Relaxed structures: W3MoSi2C6

In W3MoSi2C6, every Mo atom was replaced by V, Cr, Nb or Ta. Each began in the structure of W3MoSi2C6, and the atoms and the lattice relaxed within its symmetry.

W3MoSi2C6 (P3m1), relaxed in LDA (GPAW):
{"group": "P3m1", "cell": {"a": 3.074, "c": 16.95}, "sites": [["C", "1a", 0, 0, 0.3826], ["C", "1a", 0, 0, 0.8836], ["C", "1b", "1/3", "2/3", 0.0583], ["C", "1b", "1/3", "2/3", 0.7104], ["C", "1c", "2/3", "1/3", 0.2046], ["C", "1c", "2/3", "1/3", 0.531], ["Mo", "1a", 0, 0, 0.9994], ["Si", "1a", 0, 0, 0.4975], ["Si", "1b", "1/3", "2/3", 0.1695], ["W", "1b", "1/3", "2/3", 0.8283], ["W", "1c", "2/3", "1/3", 0.3272], ["W", "1c", "2/3", "1/3", 0.6538]]}

W3MoSi2C6 (P3m1), relaxed in MS-B86bl (VASP):
{"group": "P3m1", "cell": {"a": 3.102, "c": 17.218}, "sites": [["C", "1a", 0, 0, 0.3831], ["C", "1a", 0, 0, 0.8843], ["C", "1b", "1/3", "2/3", 0.0597], ["C", "1b", "1/3", "2/3", 0.7102], ["C", "1c", "2/3", "1/3", 0.204], ["C", "1c", "2/3", "1/3", 0.5295], ["Mo", "1a", 0, 0, 0], ["Si", "1a", 0, 0, 0.4975], ["Si", "1b", "1/3", "2/3", 0.1703], ["W", "1b", "1/3", "2/3", 0.8275], ["W", "1c", "2/3", "1/3", 0.3272], ["W", "1c", "2/3", "1/3", 0.6529]]}

W3MoSi2C6 (P3m1), relaxed in HSE06 (our DFT code):
{"group": "P3m1", "cell": {"a": 3.093, "c": 17.073}, "sites": [["C", "1a", 0, 0, 0.3818], ["C", "1a", 0, 0, 0.8848], ["C", "1b", "1/3", "2/3", 0.0587], ["C", "1b", "1/3", "2/3", 0.7104], ["C", "1c", "2/3", "1/3", 0.204], ["C", "1c", "2/3", "1/3", 0.5298], ["Mo", "1a", 0, 0, 0.9998], ["Si", "1a", 0, 0, 0.4979], ["Si", "1b", "1/3", "2/3", 0.1698], ["W", "1b", "1/3", "2/3", 0.8283], ["W", "1c", "2/3", "1/3", 0.3272], ["W", "1c", "2/3", "1/3", 0.6537]]}

W3VSi2C6 (P3m1), relaxed in PBEsol (our DFT code):
{"group": "P3m1", "cell": {"a": 3.093, "c": 16.823}, "sites": [["C", "1a", 0, 0, 0.3816], ["C", "1a", 0, 0, 0.8892], ["C", "1b", "1/3", "2/3", 0.0506], ["C", "1b", "1/3", "2/3", 0.7138], ["C", "1c", "2/3", "1/3", 0.1999], ["C", "1c", "2/3", "1/3", 0.5316], ["Si", "1a", 0, 0, 0.4976], ["Si", "1b", "1/3", "2/3", 0.1647], ["V", "1a", 0, 0, 0.003], ["W", "1b", "1/3", "2/3", 0.8332], ["W", "1c", "2/3", "1/3", 0.3246], ["W", "1c", "2/3", "1/3", 0.6563]]}

W3VSi2C6 (P3m1), relaxed in HSE06 (our DFT code):
{"group": "P3m1", "cell": {"a": 3.092, "c": 16.827}, "sites": [["C", "1a", 0, 0, 0.3807], ["C", "1a", 0, 0, 0.8907], ["C", "1b", "1/3", "2/3", 0.0507], ["C", "1b", "1/3", "2/3", 0.7134], ["C", "1c", "2/3", "1/3", 0.1995], ["C", "1c", "2/3", "1/3", 0.5307], ["Si", "1a", 0, 0, 0.4977], ["Si", "1b", "1/3", "2/3", 0.165], ["V", "1a", 0, 0, 0.0033], ["W", "1b", "1/3", "2/3", 0.8332], ["W", "1c", "2/3", "1/3", 0.325], ["W", "1c", "2/3", "1/3", 0.6562]]}

W3CrSi2C6 (P3m1), spin-polarized, relaxed in PBEsol (our DFT code):
{"group": "P3m1", "cell": {"a": 3.088, "c": 16.755}, "sites": [["C", "1a", 0, 0, 0.3809], ["C", "1a", 0, 0, 0.8909], ["C", "1b", "1/3", "2/3", 0.0481], ["C", "1b", "1/3", "2/3", 0.7154], ["C", "1c", "2/3", "1/3", 0.1985], ["C", "1c", "2/3", "1/3", 0.5316], ["Cr", "1a", 0, 0, 0.0043], ["Si", "1a", 0, 0, 0.4977], ["Si", "1b", "1/3", "2/3", 0.163], ["W", "1b", "1/3", "2/3", 0.835], ["W", "1c", "2/3", "1/3", 0.3237], ["W", "1c", "2/3", "1/3", 0.657]]}

W3CrSi2C6 (P3m1), spin-polarized, relaxed in HSE06 (our DFT code):
{"group": "P3m1", "cell": {"a": 3.114, "c": 16.755}, "sites": [["C", "1a", 0, 0, 0.3799], ["C", "1a", 0, 0, 0.8851], ["C", "1b", "1/3", "2/3", 0.051], ["C", "1b", "1/3", "2/3", 0.7138], ["C", "1c", "2/3", "1/3", 0.2008], ["C", "1c", "2/3", "1/3", 0.5301], ["Cr", "1a", 0, 0, 0.007], ["Si", "1a", 0, 0, 0.4981], ["Si", "1b", "1/3", "2/3", 0.1643], ["W", "1b", "1/3", "2/3", 0.8333], ["W", "1c", "2/3", "1/3", 0.3256], ["W", "1c", "2/3", "1/3", 0.6571]]}

W3NbSi2C6 (P3m1), unstable to distortion according to a learned potential, relaxed in PBEsol (our DFT code):
{"group": "P3m1", "cell": {"a": 3.13, "c": 17.019}, "sites": [["C", "1a", 0, 0, 0.3832], ["C", "1a", 0, 0, 0.879], ["C", "1b", "1/3", "2/3", 0.0596], ["C", "1b", "1/3", "2/3", 0.7085], ["C", "1c", "2/3", "1/3", 0.2055], ["C", "1c", "2/3", "1/3", 0.5308], ["Nb", "1a", 0, 0, 0.0004], ["Si", "1a", 0, 0, 0.4979], ["Si", "1b", "1/3", "2/3", 0.1714], ["W", "1b", "1/3", "2/3", 0.827], ["W", "1c", "2/3", "1/3", 0.3287], ["W", "1c", "2/3", "1/3", 0.6543]]}

W3NbSi2C6 (P3m1), unstable to distortion according to a learned potential, relaxed in HSE06 (our DFT code):
{"group": "P3m1", "cell": {"a": 3.135, "c": 16.976}, "sites": [["C", "1a", 0, 0, 0.3827], ["C", "1a", 0, 0, 0.8791], ["C", "1b", "1/3", "2/3", 0.059], ["C", "1b", "1/3", "2/3", 0.7086], ["C", "1c", "2/3", "1/3", 0.2049], ["C", "1c", "2/3", "1/3", 0.5305], ["Nb", "1a", 0, 0, 0.0006], ["Si", "1a", 0, 0, 0.4981], ["Si", "1b", "1/3", "2/3", 0.1713], ["W", "1b", "1/3", "2/3", 0.8274], ["W", "1c", "2/3", "1/3", 0.3289], ["W", "1c", "2/3", "1/3", 0.655]]}

W3TaSi2C6 (P3m1), relaxed in PBEsol (our DFT code):
{"group": "P3m1", "cell": {"a": 3.132, "c": 17.008}, "sites": [["C", "1a", 0, 0, 0.3834], ["C", "1a", 0, 0, 0.8792], ["C", "1b", "1/3", "2/3", 0.0588], ["C", "1b", "1/3", "2/3", 0.7086], ["C", "1c", "2/3", "1/3", 0.2048], ["C", "1c", "2/3", "1/3", 0.531], ["Si", "1a", 0, 0, 0.498], ["Si", "1b", "1/3", "2/3", 0.1715], ["Ta", "1a", 0, 0, 0.0009], ["W", "1b", "1/3", "2/3", 0.8269], ["W", "1c", "2/3", "1/3", 0.3285], ["W", "1c", "2/3", "1/3", 0.6545]]}

W3TaSi2C6 (P3m1), relaxed in LDA (GPAW):
{"group": "P3m1", "cell": {"a": 3.118, "c": 16.833}, "sites": [["C", "1a", 0, 0, 0.3832], ["C", "1a", 0, 0, 0.8781], ["C", "1b", "1/3", "2/3", 0.0579], ["C", "1b", "1/3", "2/3", 0.7088], ["C", "1c", "2/3", "1/3", 0.205], ["C", "1c", "2/3", "1/3", 0.5318], ["Si", "1a", 0, 0, 0.4984], ["Si", "1b", "1/3", "2/3", 0.1711], ["Ta", "1a", 0, 0, 0.0002], ["W", "1b", "1/3", "2/3", 0.8274], ["W", "1c", "2/3", "1/3", 0.3287], ["W", "1c", "2/3", "1/3", 0.6556]]}

W3TaSi2C6 (P3m1), relaxed in MS-B86bl (VASP):
{"group": "P3m1", "cell": {"a": 3.143, "c": 17.127}, "sites": [["C", "1a", 0, 0, 0.3837], ["C", "1a", 0, 0, 0.8801], ["C", "1b", "1/3", "2/3", 0.0592], ["C", "1b", "1/3", "2/3", 0.7087], ["C", "1c", "2/3", "1/3", 0.2042], ["C", "1c", "2/3", "1/3", 0.5301], ["Si", "1a", 0, 0, 0.498], ["Si", "1b", "1/3", "2/3", 0.1718], ["Ta", "1a", 0, 0, 0.0013], ["W", "1b", "1/3", "2/3", 0.8266], ["W", "1c", "2/3", "1/3", 0.3285], ["W", "1c", "2/3", "1/3", 0.654]]}

W3TaSi2C6 (P3m1), relaxed in HSE06 (our DFT code):
{"group": "P3m1", "cell": {"a": 3.14, "c": 16.963}, "sites": [["C", "1a", 0, 0, 0.3831], ["C", "1a", 0, 0, 0.8786], ["C", "1b", "1/3", "2/3", 0.058], ["C", "1b", "1/3", "2/3", 0.7087], ["C", "1c", "2/3", "1/3", 0.2042], ["C", "1c", "2/3", "1/3", 0.531], ["Si", "1a", 0, 0, 0.4983], ["Si", "1b", "1/3", "2/3", 0.1717], ["Ta", "1a", 0, 0, 0.0011], ["W", "1b", "1/3", "2/3", 0.8271], ["W", "1c", "2/3", "1/3", 0.3289], ["W", "1c", "2/3", "1/3", 0.6554]]}
